Monoclinic Hf2ZrSnSe7S from first principles

This crystal was modelled from Hf3TiSe8 (R-3m) by replacing 33.3% of the Hf by Zr in an ordered pattern, then replacing Ti by Sn, then replacing 12.5% of the Se by S in an ordered pattern.

How was it computed?
VASP relaxed the cell in r2SCAN+rVV10, with PBE PAW potentials (S, Se, Zr_sv, Sn_d, Hf_pv), a 450 eV cutoff, Gaussian smearing of 0.1 eV. A copy was also relaxed with rev-vdW-DF2 (VASP).

Computing times, on virtual CPUs of a shared AMD EPYC server
Method | k-points | One run
r2SCAN+rVV10 (VASP) | 5×5×5 | 3.6 min on 12 CPUs
rev-vdW-DF2 (VASP) | 5×5×5 | 3 min on 8 CPUs
One run is the wall time to compute the 12-atom cell from scratch, at fixed geometry with those k-points, plus any analysis of its bands, orbitals and charges, which differs between methods.

The formation energy's elemental references include the S8 molecule. The density of states is a broadened average over interpolated bands, and can be 20% or more from the value at the Fermi level itself.

What does the calculation predict?
Formation energy (eV/atom): r2SCAN+rVV10 gives −1.269, rev-vdW-DF2 gives −1.094
Volume per atom (Å³): r2SCAN+rVV10 gives 25.94, rev-vdW-DF2 gives 25.77
Density of states within 0.4 eV of E_F (states/eV per atom): r2SCAN+rVV10 gives 0.17, rev-vdW-DF2 gives 0.22

It has no band gap in r2SCAN+rVV10, and the states at the Fermi level are mainly Se p.

Where are the atoms?
data_Hf2ZrSnSe7S
_symmetry_space_group_name_H-M 'Cm'
_symmetry_Int_Tables_number 8
_cell_length_a 13.086
_cell_length_b 7.542
_cell_length_c 7.668
_cell_angle_alpha 90
_cell_angle_beta 124.65
_cell_angle_gamma 90
loop_
_atom_site_label
_atom_site_fract_x
_atom_site_fract_y
_atom_site_fract_z
Sn1 0.5019 0 0.5058
S1 0.2415 0 0.7185
Se1 0.7513 0 0.2565
Se2 0.4982 0.2528 0.7535
Se3 0.002 0.2502 0.2512
Se4 0.7535 0 0.7512
Se5 0.2497 0 0.252
Zr1 0.0023 0 0.5031
Hf1 0.2497 0.2473 0.5017